PtPdCo2Si4 (Pm)

PtPdCo2Si4 was modelled from PtPdNi2Si4 (Pm; itself made from PtSi by substitution) by replacing Ni by Co.

We optimised the atoms and lattice with plane-wave PBE, keeping the symmetry. For comparison we relaxed it with the machine-learned potential PET-OMat-S.

Computing times, on virtual CPUs of a shared Intel Xeon (Granite Rapids) server
Method | k-points | One run
PBE | 7×11×7 | 2.8 min on 1 CPU
PET-OMat-S | n/a | under 1 s on 1 CPU
One run is the wall time to compute the 8-atom cell from scratch, at fixed geometry with those k-points, plus any analysis of its bands, orbitals and charges, which differs between methods.

The density of states is a broadened average over interpolated bands, and can be 20% or more from the value at the Fermi level itself. The properties listed below are for a state with no moment on Co.

Monoclinic, Pm (No. 6), with a = 5.303 Å, b = 3.417 Å, c = 5.938 Å, β = 90.8°
Si 1a (0.712, 0, 0.077), 1b (0.286, 1/2, 0.921), 1a (0.157, 0, 0.422), 1b (0.843, 1/2, 0.581)
Co 1a (0.006, 0, 0.805), 1b (0.995, 1/2, 0.199)
Pd 1a (0.504, 0, 0.698)
Pt 1b (0.498, 1/2, 0.296)

Property | Method and value
Formation energy (eV/atom) | PBE gives −0.590, PET-OMat-S gives −0.577
Volume per atom (Å³) | PBE gives 13.45, PET-OMat-S gives 13.48
Bulk modulus (GPa) | PET-OMat-S gives 175
Density of states at E_F (states/eV per atom) | PBE gives 0.23

It has no band gap in PBE.

At 0 K, PET-OMat-S finds no imaginary vibration in a supercell of 32 atoms.